Zn2Bi (I41/amd)

Zn2Bi was derived from Au2Pb (Fd-3m) by replacing Pb by Ge, then replacing Au by Zn, then replacing Ge by Bi.

How was it computed?
The geometry is from PBEsol (420 eV cutoff) under symmetry constraints. Values from the machine-learned potential PET-MAD-S 1.6 follow a separate relaxation.

Computing times, on virtual CPUs of a shared Intel Xeon (Granite Rapids) server
Method | k-points | One run
PBEsol | 13×13×13 | 3.7 min on 1 CPU
r2SCAN | 13×13×13 | 3 min on 4 CPUs
PET-MAD-S 1.6 | n/a | under 1 s on 1 CPU
One run is the wall time to compute the 6-atom cell from scratch, at fixed geometry with those k-points, plus any analysis of its bands, orbitals and charges, which differs between methods.

A machine-learned potential finds that this structure, once disturbed, distorts and gains at least 31 meV per atom. The density of states is a broadened average over interpolated bands, and can be 20% or more from the value at the Fermi level itself. The k-mesh alone changes the proportions of a cell here by 2.9%, so axial ratios and single lattice constants are uncertain by about that much.

Where are the atoms?
The crystal is tetragonal (I41/amd). Its primitive cell in POSCAR format:
Zn2Bi
1.0
3.8244 0 3.939
3.8244 0 -3.939
-3.8244 3.939 0
Zn Bi
4 2
Direct
0.375 0.125 0.75
0.375 0.625 0.25
0.875 0.625 0.25
0.375 0.625 0.75
0.75 0.25 0.5
0 0 0

What does the calculation predict?
Method | Formation energy (eV/atom) | Volume per atom (Å³) | Density of states at E_F (states/eV per atom) | Highest phonon at Γ (cm⁻¹)
PBEsol | 0.170 | 19.78 | 0.43 | 173
PET-MAD-S 1.6 | 0.199 | 20.23 | n/a | 178

It has no band gap in PBEsol, and the states at the Fermi level are mainly Bi p and Zn s.

What is known of its stability?
At 0 K, PBEsol finds no imaginary vibration at the zone centre, though PET-MAD-S 1.6 finds almost no stiffness against one strain. In PBEsol it is unstable against its elements.